Relaxed structures: MnPd3Ga2

Films of MnPd3Ga2 with (110) faces were cut to different thicknesses. Each has the bulk's composition, and bare surfaces. The in-plane lattice was held at the bulk's, and all atoms relaxed.

MnPd3Ga2 (P4/mmm), spin-polarized, relaxed in PBEsol:
{"group": "P4/mmm", "cell": {"a": 3.13, "c": 8.763}, "sites": [["Ga", "2g", 0, 0, 0.3296], ["Mn", "1a", 0, 0, 0], ["Pd", "1d", 0.5, 0.5, 0.5], ["Pd", "2h", 0.5, 0.5, 0.1707]]}

The (110) surface of MnPd3Ga2 (P4/mmm), 4.4 Å film, spin-polarized, relaxed in r2SCAN:
12
Lattice="8.923 0 0 0 4.4407 0 0 0 15.2136" pbc="T T F"
Ga 2.983 2.22 6.362
Ga 5.94 2.22 6.362
Mn 0 2.22 6.463
Pd 1.59 0 6.637
Pd 4.461 0 6.618
Pd 7.332 0 6.637
Pd 1.59 2.22 8.577
Pd 4.461 2.22 8.596
Pd 7.332 2.22 8.577
Mn 0 0 8.75
Ga 2.983 0 8.851
Ga 5.94 0 8.851

The (110) surface of MnPd3Ga2 (P4/mmm), 4.4 Å film, spin-polarized, relaxed in PBEsol:
12
Lattice="8.7631 0 0 0 4.4271 0 0 0 15.2136" pbc="T T F"
Ga 2.908 2.214 6.36
Ga 5.855 2.214 6.36
Mn 0 2.214 6.488
Pd 1.531 0 6.635
Pd 4.382 0 6.627
Pd 7.232 0 6.635
Pd 1.531 2.214 8.578
Pd 4.382 2.214 8.587
Pd 7.232 2.214 8.578
Mn 0 0 8.726
Ga 2.908 0 8.853
Ga 5.855 0 8.853

The (110) surface of MnPd3Ga2 (P4/mmm), 6.6 Å film, spin-polarized, relaxed in r2SCAN:
18
Lattice="8.923 0 0 0 4.4407 0 0 0 17.4272" pbc="T T F"
Ga 2.976 2.22 6.348
Ga 5.947 2.22 6.348
Mn 0 2.22 6.475
Pd 1.594 0 6.618
Pd 4.461 0 6.608
Pd 7.329 0 6.618
Mn 0 0 8.714
Ga 2.987 0 8.714
Ga 5.936 0 8.714
Pd 1.545 2.22 8.714
Pd 4.461 2.22 8.714
Pd 7.378 2.22 8.714
Pd 1.594 0 10.809
Pd 4.461 0 10.819
Pd 7.329 0 10.809
Mn 0 2.22 10.952
Ga 2.976 2.22 11.079
Ga 5.947 2.22 11.079

The (110) surface of MnPd3Ga2 (P4/mmm), 6.6 Å film, spin-polarized, relaxed in PBEsol:
18
Lattice="8.7631 0 0 0 4.4271 0 0 0 17.4272" pbc="T T F"
Ga 2.898 2.214 6.343
Ga 5.865 2.214 6.343
Mn 0 2.214 6.498
Pd 1.529 0 6.62
Pd 4.382 0 6.606
Pd 7.235 0 6.62
Mn 0 0 8.714
Ga 2.917 0 8.714
Ga 5.846 0 8.714
Pd 1.495 2.214 8.714
Pd 4.382 2.214 8.714
Pd 7.268 2.214 8.714
Pd 1.529 0 10.808
Pd 4.382 0 10.822
Pd 7.235 0 10.808
Mn 0 2.214 10.929
Ga 2.898 2.214 11.084
Ga 5.865 2.214 11.084

The (110) surface of MnPd3Ga2 (P4/mmm), 8.9 Å film, spin-polarized, relaxed in r2SCAN:
24
Lattice="8.923 0 0 0 4.4407 0 0 0 19.6408" pbc="T T F"
Ga 2.97 2.22 6.332
Ga 5.953 2.22 6.332
Mn 0 2.22 6.44
Pd 1.598 0 6.603
Pd 4.461 0 6.644
Pd 7.325 0 6.603
Mn 0 0 8.695
Ga 2.954 0 8.73
Ga 5.969 0 8.73
Pd 1.538 2.22 8.717
Pd 7.385 2.22 8.717
Pd 4.461 2.22 8.755
Pd 1.538 0 10.924
Pd 4.461 0 10.886
Pd 7.385 0 10.924
Mn 0 2.22 10.946
Ga 2.954 2.22 10.911
Ga 5.969 2.22 10.911
Pd 1.598 2.22 13.038
Pd 4.461 2.22 12.997
Pd 7.325 2.22 13.038
Mn 0 0 13.2
Ga 2.97 0 13.309
Ga 5.953 0 13.309

The (110) surface of MnPd3Ga2 (P4/mmm), 8.9 Å film, spin-polarized, relaxed in PBEsol:
24
Lattice="8.7631 0 0 0 4.4271 0 0 0 19.6408" pbc="T T F"
Ga 2.891 2.214 6.333
Ga 5.872 2.214 6.333
Mn 0 2.214 6.466
Pd 1.526 0 6.626
Pd 7.237 0 6.626
Pd 4.382 0 6.655
Mn 0 0 8.725
Ga 2.887 0 8.747
Ga 5.876 0 8.747
Pd 1.485 2.214 8.699
Pd 4.382 2.214 8.736
Pd 7.278 2.214 8.699
Pd 1.485 0 10.942
Pd 4.382 0 10.905
Pd 7.278 0 10.942
Mn 0 2.214 10.916
Ga 2.887 2.214 10.894
Ga 5.876 2.214 10.894
Pd 1.526 2.214 13.015
Pd 4.382 2.214 12.986
Pd 7.237 2.214 13.015
Mn 0 0 13.175
Ga 2.891 0 13.307
Ga 5.872 0 13.307
